Relaxed structures: CoPt2NiGe4

In CoPt2NiGe4, every Ge atom was replaced by Al or Si. Each began in the structure of CoPt2NiGe4, and the atoms and the lattice relaxed within its symmetry.

CoPt2NiGe4 (Pm), relaxed in LDA (SIESTA):
{"group": "Pm", "cell": {"a": 5.415, "b": 3.548, "c": 5.972, "beta": 90.25}, "sites": [["Co", "1b", 0.4939, 0.5, 0.6936], ["Ge", "1a", 0.2122, 0, 0.5861], ["Ge", "1a", 0.6665, 0, 0.9046], ["Ge", "1b", 0.3331, 0.5, 0.0879], ["Ge", "1b", 0.7907, 0.5, 0.4187], ["Ni", "1a", 0.5061, 0, 0.3084], ["Pt", "1a", 0.0005, 0, 0.1957], ["Pt", "1b", 0.9969, 0.5, 0.8049]]}

CoPt2NiAl4 (Pm), relaxed in LDA (SIESTA):
{"group": "Pm", "cell": {"a": 5.104, "b": 3.901, "c": 5.449, "beta": 108.81}, "sites": [["Al", "1a", 0.2042, 0, 0.6038], ["Al", "1a", 0.3926, 0, 0.1584], ["Al", "1b", 0.6123, 0.5, 0.8446], ["Al", "1b", 0.7914, 0.5, 0.392], ["Co", "1b", 0.303, 0.5, 0.4032], ["Ni", "1a", 0.6897, 0, 0.6003], ["Pt", "1a", 0.8841, 0, 0.1349], ["Pt", "1b", 0.1227, 0.5, 0.8628]]}

CoPt2NiSi4 (Pm), held on the lattice of CoPt2NiGe4, relaxed in LDA (SIESTA):
{"group": "Pm", "cell": {"a": 5.414, "b": 3.549, "c": 5.97, "beta": 90.25}, "sites": [["Co", "1b", 0.4987, 0.5, 0.6977], ["Ni", "1a", 0.5008, 0, 0.3048], ["Pt", "1a", 0.9956, 0, 0.2014], ["Pt", "1b", 0.0013, 0.5, 0.8], ["Si", "1a", 0.2108, 0, 0.585], ["Si", "1a", 0.6632, 0, 0.9107], ["Si", "1b", 0.336, 0.5, 0.0791], ["Si", "1b", 0.7937, 0.5, 0.4213]]}
